Relaxed structures: TiMnFeAl

Films of TiMnFeAl with (110) faces were cut to different thicknesses. Each has the bulk's composition, and bare surfaces. The in-plane lattice was held at the bulk's, and all atoms relaxed.

The (110) surface of TiMnFeAl (F-43m), 4.1 Å film, spin-polarized, relaxed in PBEsol (doubtful):
8
Lattice="5.8155 0 0 0 4.1122 0 0 0 15.0562" pbc="T T F"
Al 0.038 2.056 6.278
Ti 2.878 2.056 6.406
Mn 4.5 0 6.701
Fe 1.308 0 6.787
Fe 4.216 2.056 8.269
Mn 1.592 2.056 8.356
Ti 5.786 0 8.65
Al 2.945 0 8.778

The (110) surface of TiMnFeAl (F-43m), 6.2 Å film, spin-polarized, relaxed in PBEsol (doubtful):
12
Lattice="5.8155 0 0 0 4.1122 0 0 0 17.1124" pbc="T T F"
Al 0.03 2.056 6.405
Mn 4.404 0 6.471
Ti 2.868 2.056 6.545
Fe 1.405 0 6.633
Al 2.941 0 8.556
Ti 5.81 0 8.556
Mn 1.483 2.056 8.556
Fe 4.341 2.056 8.556
Fe 1.405 0 10.479
Mn 4.404 0 10.641
Ti 2.868 2.056 10.567
Al 0.03 2.056 10.708

The (110) surface of TiMnFeAl (F-43m), 8.2 Å film, spin-polarized, relaxed in PBEsol (doubtful):
16
Lattice="5.8155 0 0 0 4.1122 0 0 0 19.1686" pbc="T T F"
Al 0.026 2.056 6.357
Mn 4.409 0 6.519
Ti 2.864 2.056 6.532
Fe 1.392 0 6.675
Mn 1.48 2.056 8.471
Fe 4.352 2.056 8.496
Al 2.929 0 8.614
Ti 5.81 0 8.588
Al 0.021 2.056 10.555
Ti 2.902 2.056 10.581
Fe 1.445 0 10.673
Mn 4.388 0 10.698
Fe 4.3 2.056 12.493
Ti 5.772 0 12.637
Mn 1.501 2.056 12.649
Al 2.934 0 12.811
